Relaxed structures: ZnS

In ZnS at 3 GPa, every S atom was replaced by O or Se. Each began in the structure of ZnS, and the atoms and the lattice relaxed at 3 GPa within its symmetry.

ZnO (F-43m), at 3 GPa, relaxed in PBE (VASP):
{"group": "F-43m", "cell": {"a": 4.595}, "sites": [["O", "4d", 0.25, 0.25, 0.75], ["Zn", "4a", 0, 0, 0]]}

ZnSe (F-43m), at 3 GPa, relaxed in PBE (VASP):
{"group": "F-43m", "cell": {"a": 5.649}, "sites": [["Se", "4c", 0.25, 0.25, 0.25], ["Zn", "4a", 0, 0, 0]]}
